Relaxed structures: SiGe7

A uniaxial stress strained SiGe7 along [0001]. Positive strain is tensile. The atoms and the rest of the lattice relaxed, so that the only stress is the imposed one.

SiGe7 (P3m1), -1.5% uniaxial strain along [0001], relaxed in PBEsol (GPAW):
{"group": "P3m1", "cell": {"a": 4.001, "c": 12.882}, "sites": [["Ge", "1a", 0, 0, 0.4051], ["Ge", "1a", 0, 0, 0.5939], ["Ge", "1a", 0, 0, 0.9093], ["Ge", "1b", "1/3", "2/3", 0.1518], ["Ge", "1b", "1/3", "2/3", 0.3428], ["Ge", "1c", "2/3", "1/3", 0.6562], ["Ge", "1c", "2/3", "1/3", 0.8467], ["Si", "1a", 0, 0, 0.0941]]}

SiGe7 (P3m1), -3% uniaxial strain along [0001], relaxed in PBEsol (GPAW):
{"group": "P3m1", "cell": {"a": 4.015, "c": 12.686}, "sites": [["Ge", "1a", 0, 0, 0.4041], ["Ge", "1a", 0, 0, 0.5945], ["Ge", "1a", 0, 0, 0.9088], ["Ge", "1b", "1/3", "2/3", 0.1509], ["Ge", "1b", "1/3", "2/3", 0.3436], ["Ge", "1c", "2/3", "1/3", 0.6554], ["Ge", "1c", "2/3", "1/3", 0.8476], ["Si", "1a", 0, 0, 0.0952]]}

SiGe7 (P3m1), -4.5% uniaxial strain along [0001], relaxed in PBEsol (GPAW):
{"group": "P3m1", "cell": {"a": 4.028, "c": 12.49}, "sites": [["Ge", "1a", 0, 0, 0.4036], ["Ge", "1a", 0, 0, 0.5954], ["Ge", "1a", 0, 0, 0.9078], ["Ge", "1b", "1/3", "2/3", 0.15], ["Ge", "1b", "1/3", "2/3", 0.3444], ["Ge", "1c", "2/3", "1/3", 0.6546], ["Ge", "1c", "2/3", "1/3", 0.8484], ["Si", "1a", 0, 0, 0.0958]]}

SiGe7 (P3m1), -4.5% uniaxial strain along [0001], other dimensions held, relaxed in PBEsol (GPAW):
{"group": "P3m1", "cell": {"a": 3.992, "c": 12.49}, "sites": [["Ge", "1a", 0, 0, 0.4036], ["Ge", "1a", 0, 0, 0.5949], ["Ge", "1a", 0, 0, 0.9083], ["Ge", "1b", "1/3", "2/3", 0.1504], ["Ge", "1b", "1/3", "2/3", 0.344], ["Ge", "1c", "2/3", "1/3", 0.6549], ["Ge", "1c", "2/3", "1/3", 0.848], ["Si", "1a", 0, 0, 0.0958]]}
